Relaxed structures: VPt6Pd

One point defect at a time was put into VPt6Pd: Pt vacancy (next to 8 Pt and 4 V); Pt vacancy (next to 2 Pd, 8 Pt and 2 V); O interstitial. The perfect cell has 32 atoms. Its lattice was held, and the atoms relaxed.

A neutral Pt vacancy (next to 8 Pt and 4 V) in VPt6Pd (P4/mmm), 32-atom cell, relaxed in r2SCAN:
{"group": "I4/mmm", "cell": {"a": 7.811, "c": 15.59}, "sites": [["Pd", "8f", 0.25, 0.25, 0.25], ["Pt", "2a", 0, 0, 0], ["Pt", "4c", 0, 0.5, 0], ["Pt", "4d", 0, 0.5, 0.25], ["Pt", "4e", 0, 0, 0.2514], ["Pt", "16n", 0, 0.2415, 0.3856], ["Pt", "16n", 0, 0.2522, 0.1201], ["V", "8h", 0.2465, 0.2465, 0.5]]}

A neutral Pt vacancy (next to 8 Pt and 4 V) in VPt6Pd (P4/mmm), 32-atom cell, relaxed in PBEsol:
{"group": "I4/mmm", "cell": {"a": 7.757, "c": 15.532}, "sites": [["Pd", "8f", 0.25, 0.25, 0.25], ["Pt", "2b", 0, 0, 0.5], ["Pt", "4c", 0, 0.5, 0], ["Pt", "4d", 0, 0.5, 0.25], ["Pt", "4e", 0, 0, 0.2485], ["Pt", "16n", 0, 0.2421, 0.1152], ["Pt", "16n", 0, 0.252, 0.3794], ["V", "8h", 0.2471, 0.2471, 0]]}

A neutral Pt vacancy (next to 2 Pd, 8 Pt and 2 V) in VPt6Pd (P4/mmm), 32-atom cell, relaxed in r2SCAN:
{"group": "Imm2", "cell": {"a": 7.811, "b": 7.811, "c": 15.59}, "sites": [["Pd", "4c", 0.244, 0, 0.4993], ["Pd", "4c", 0.2448, 0.5, 0.4974], ["Pt", "2a", 0, 0, 0.1313], ["Pt", "2a", 0, 0, 0.3644], ["Pt", "2a", 0, 0, 0.6357], ["Pt", "2a", 0, 0, 0.8696], ["Pt", "2b", 0, 0.5, 0.1267], ["Pt", "2b", 0, 0.5, 0.6286], ["Pt", "2b", 0, 0.5, 0.872], ["Pt", "4d", 0, 0.2502, 0.9986], ["Pt", "4d", 0, 0.252, 0.4976], ["Pt", "4d", 0, 0.2567, 0.7519], ["Pt", "4d", 0, 0.2691, 0.2523], ["Pt", "8e", 0.2429, 0.2586, 0.3696], ["Pt", "8e", 0.249, 0.2476, 0.1309], ["V", "4c", 0.2458, 0.5, 0.2519], ["V", "4c", 0.2476, 0.5, 0.7507]]}

A neutral Pt vacancy (next to 2 Pd, 8 Pt and 2 V) in VPt6Pd (P4/mmm), 32-atom cell, relaxed in PBEsol:
{"group": "Imm2", "cell": {"a": 7.757, "b": 7.757, "c": 15.532}, "sites": [["Pd", "4c", 0.2444, 0.5, 0.9974], ["Pd", "4c", 0.2456, 0, 0.9995], ["Pt", "2a", 0, 0, 0.1343], ["Pt", "2a", 0, 0, 0.3703], ["Pt", "2a", 0, 0, 0.6302], ["Pt", "2a", 0, 0, 0.8664], ["Pt", "2b", 0, 0.5, 0.1285], ["Pt", "2b", 0, 0.5, 0.372], ["Pt", "2b", 0, 0.5, 0.6277], ["Pt", "4d", 0, 0.2497, 0.4989], ["Pt", "4d", 0, 0.2515, 0.9979], ["Pt", "4d", 0, 0.2553, 0.2517], ["Pt", "4d", 0, 0.2642, 0.752], ["Pt", "8e", 0.2435, 0.2579, 0.8701], ["Pt", "8e", 0.2493, 0.2481, 0.6302], ["V", "4c", 0.2462, 0.5, 0.752], ["V", "4c", 0.2486, 0.5, 0.2505]]}

A neutral O interstitial in VPt6Pd (P4/mmm), 32-atom cell, relaxed in r2SCAN:
{"group": "Immm", "cell": {"a": 7.811, "b": 7.811, "c": 15.59}, "sites": [["O", "2b", 0, 0.5, 0.5], ["Pd", "4g", 0, 0.2569, 0], ["Pd", "4h", 0, 0.2337, 0.5], ["Pt", "4e", 0.2292, 0, 0], ["Pt", "4f", 0.2439, 0.5, 0], ["Pt", "4i", 0, 0, 0.131], ["Pt", "4i", 0, 0, 0.3707], ["Pt", "4j", 0, 0.5, 0.1327], ["Pt", "4j", 0, 0.5, 0.3571], ["Pt", "8m", 0.2404, 0, 0.2523], ["Pt", "16o", 0.2493, 0.2484, 0.1307], ["V", "8l", 0, 0.2463, 0.2498]]}

A neutral O interstitial in VPt6Pd (P4/mmm), 32-atom cell, relaxed in PBEsol:
{"group": "Immm", "cell": {"a": 7.757, "b": 7.757, "c": 15.532}, "sites": [["O", "2a", 0, 0, 0], ["Pd", "4g", 0, 0.2662, 0], ["Pd", "4h", 0, 0.2434, 0.5], ["Pt", "4e", 0.2283, 0.5, 0.5], ["Pt", "4f", 0.2442, 0, 0.5], ["Pt", "4i", 0, 0, 0.1417], ["Pt", "4i", 0, 0, 0.3681], ["Pt", "4j", 0, 0.5, 0.1293], ["Pt", "4j", 0, 0.5, 0.3687], ["Pt", "8m", 0.2423, 0.5, 0.2476], ["Pt", "16o", 0.2495, 0.2517, 0.3698], ["V", "8l", 0, 0.2531, 0.2501]]}
